Orthorhombic Ta3PtN from first principles

This crystal was derived from V3PtN (Pmmm) by replacing V by Ta.

We optimised the atoms and lattice with plane-wave r2SCAN in our DFT code, keeping the symmetry. For comparison we relaxed it with the hybrid HSE06 (our DFT code), PBEsol (our DFT code) and the machine-learned potential MACE-MPA-0.

Computing times, on virtual CPUs of a shared AMD EPYC server
Method | k-points | One run
r2SCAN (our DFT code) | 14×10×7 | 61 s on 1 CPU
r2SCAN (VASP) | 14×10×7 | not given
PBEsol (our DFT code) | 14×10×7 | 42 s on 1 CPU
MS-PBEl (VASP) | 14×10×7 | not given
r2SCAN+SOC (our DFT code) | 14×10×7 | 2.2 min on 2 CPUs
HSE06 (our DFT code) | 11×8×6 | 72 s on 4 CPUs
MACE-MPA-0 | n/a | under 1 s on 1 CPU
One run is the wall time to compute the 5-atom cell from scratch, at fixed geometry with those k-points, plus any analysis of its bands, orbitals and charges, which differs between methods.

A machine-learned potential finds that this structure, once disturbed, distorts and gains at least 11 meV per atom. HSE06 tends to make a metal's bands too wide and its moments too large, so a GGA is often nearer to measurement. The density of states is a broadened average over interpolated bands, and can be 20% or more from the value at the Fermi level itself.

The crystal is orthorhombic (Pmmm). Its primitive cell in extended XYZ format, in Å:
5
Lattice="2.9858 0 0 0 4.2371 0 0 0 5.8398" pbc="T T T"
N 0 2.119 0
Ta 0 0 0
Ta 1.493 2.119 1.48
Ta 1.493 2.119 4.36
Pt 0 0 2.92

At 0 K, PBEsol finds no imaginary vibration at the zone centre, though MACE-MPA-0 finds it unstable, with imaginary vibration in a supercell of 80 atoms (down to 41i cm⁻¹).

Property | r2SCAN | HSE06 | PBEsol | MACE-MPA-0
Formation energy (eV/atom) | −0.682 | −0.713 | −0.707 | −0.698
Volume per atom (Å³) | 14.78 | 14.73 | 14.54 | 14.85
Bulk modulus (GPa) | n/a | n/a | 256 | 240
Density of states at E_F (states/eV per atom) | 0.62 | 0.46 | 0.65 | n/a
Highest phonon at Γ (cm⁻¹) | n/a | n/a | 700 | 480

It has no band gap in r2SCAN, and the states at the Fermi level are mainly Ta d and Pt d. It has none in HSE06 either.